Relaxed structures: Cs4RbKBi2

In Cs4RbKBi2, every Bi atom was replaced by P, As or Sb. Each began in the structure of Cs4RbKBi2, and the atoms and the lattice relaxed within its symmetry.

Cs4RbKBi2 (P-62m), relaxed in HSE06 (VASP):
{"group": "P-62m", "cell": {"a": 11.232, "c": 12.17}, "sites": [["Bi", "3f", 0, 0.3276, 0], ["Bi", "3g", 0, 0.6612, 0.5], ["Cs", "6i", 0, 0.3341, 0.3337], ["Cs", "6i", 0, 0.6676, 0.1662], ["K", "1a", 0, 0, 0], ["K", "2d", "1/3", "2/3", 0.5], ["Rb", "1b", 0, 0, 0.5], ["Rb", "2c", "1/3", "2/3", 0]]}

Cs4RbKP2 (P-62m), relaxed in PBEsol (VASP):
{"group": "P-62m", "cell": {"a": 10.099, "c": 11.105}, "sites": [["Cs", "6i", 0, 0.3321, 0.167], ["Cs", "6i", 0, 0.6657, 0.333], ["K", "1a", 0, 0, 0], ["K", "2d", "1/3", "2/3", 0.5], ["P", "3f", 0, 0.6732, 0], ["P", "3g", 0, 0.3394, 0.5], ["Rb", "1b", 0, 0, 0.5], ["Rb", "2c", "1/3", "2/3", 0]]}

Cs4RbKP2 (P-62m), relaxed in r2SCAN (VASP):
{"group": "P-62m", "cell": {"a": 10.248, "c": 11.357}, "sites": [["Cs", "6i", 0, 0.3342, 0.3338], ["Cs", "6i", 0, 0.6677, 0.1662], ["K", "1a", 0, 0, 0], ["K", "2d", "1/3", "2/3", 0.5], ["P", "3f", 0, 0.3264, 0], ["P", "3g", 0, 0.6601, 0.5], ["Rb", "1b", 0, 0, 0.5], ["Rb", "2c", "1/3", "2/3", 0]]}

Cs4RbKAs2 (P-62m), relaxed in PBEsol (VASP):
{"group": "P-62m", "cell": {"a": 10.326, "c": 11.292}, "sites": [["As", "3f", 0, 0.3272, 0], ["As", "3g", 0, 0.6608, 0.5], ["Cs", "6i", 0, 0.3339, 0.3329], ["Cs", "6i", 0, 0.6675, 0.1671], ["K", "1a", 0, 0, 0], ["K", "2d", "1/3", "2/3", 0.5], ["Rb", "1b", 0, 0, 0.5], ["Rb", "2c", "1/3", "2/3", 0]]}

Cs4RbKAs2 (P-62m), relaxed in r2SCAN (VASP):
{"group": "P-62m", "cell": {"a": 10.465, "c": 11.524}, "sites": [["As", "3f", 0, 0.6734, 0], ["As", "3g", 0, 0.3397, 0.5], ["Cs", "6i", 0, 0.3327, 0.1663], ["Cs", "6i", 0, 0.6663, 0.3337], ["K", "1a", 0, 0, 0], ["K", "2d", "1/3", "2/3", 0.5], ["Rb", "1b", 0, 0, 0.5], ["Rb", "2c", "1/3", "2/3", 0]]}

Cs4RbKSb2 (P-62m), relaxed in PBEsol (VASP):
{"group": "P-62m", "cell": {"a": 10.826, "c": 11.745}, "sites": [["Cs", "6i", 0, 0.3334, 0.166], ["Cs", "6i", 0, 0.6669, 0.334], ["K", "1a", 0, 0, 0], ["K", "2d", "1/3", "2/3", 0.5], ["Rb", "1b", 0, 0, 0.5], ["Rb", "2c", "1/3", "2/3", 0], ["Sb", "3f", 0, 0.6724, 0], ["Sb", "3g", 0, 0.3388, 0.5]]}

Cs4RbKSb2 (P-62m), relaxed in r2SCAN (VASP):
{"group": "P-62m", "cell": {"a": 10.996, "c": 11.988}, "sites": [["Cs", "6i", 0, 0.3337, 0.1655], ["Cs", "6i", 0, 0.6672, 0.3345], ["K", "1a", 0, 0, 0], ["K", "2d", "1/3", "2/3", 0.5], ["Rb", "1b", 0, 0, 0.5], ["Rb", "2c", "1/3", "2/3", 0], ["Sb", "3f", 0, 0.6728, 0], ["Sb", "3g", 0, 0.3393, 0.5]]}

Cs4RbKSb2 (P-62m), held on the lattice of Cs4RbKBi2, relaxed in HSE06 (VASP):
{"group": "P-62m", "cell": {"a": 11.173, "c": 12.2}, "sites": [["Cs", "6i", 0, 0.3345, 0.3343], ["Cs", "6i", 0, 0.6681, 0.1657], ["K", "1a", 0, 0, 0], ["K", "2d", "1/3", "2/3", 0.5], ["Rb", "1b", 0, 0, 0.5], ["Rb", "2c", "1/3", "2/3", 0], ["Sb", "3f", 0, 0.3274, 0], ["Sb", "3g", 0, 0.6611, 0.5]]}

Cs4RbKSb2 (P-62m), held on the lattice of Cs4RbKBi2, relaxed in PBEsol (VASP):
{"group": "P-62m", "cell": {"a": 11.022, "c": 11.923}, "sites": [["Cs", "6i", 0, 0.3339, 0.3339], ["Cs", "6i", 0, 0.6674, 0.1661], ["K", "1a", 0, 0, 0], ["K", "2d", "1/3", "2/3", 0.5], ["Rb", "1b", 0, 0, 0.5], ["Rb", "2c", "1/3", "2/3", 0], ["Sb", "3f", 0, 0.3277, 0], ["Sb", "3g", 0, 0.6613, 0.5]]}

Cs4RbKSb2 (P-62m), held on the lattice of Cs4RbKBi2, relaxed in r2SCAN (VASP):
{"group": "P-62m", "cell": {"a": 11.184, "c": 12.16}, "sites": [["Cs", "6i", 0, 0.3326, 0.1655], ["Cs", "6i", 0, 0.6662, 0.3345], ["K", "1a", 0, 0, 0], ["K", "2d", "1/3", "2/3", 0.5], ["Rb", "1b", 0, 0, 0.5], ["Rb", "2c", "1/3", "2/3", 0], ["Sb", "3f", 0, 0.6728, 0], ["Sb", "3g", 0, 0.3392, 0.5]]}
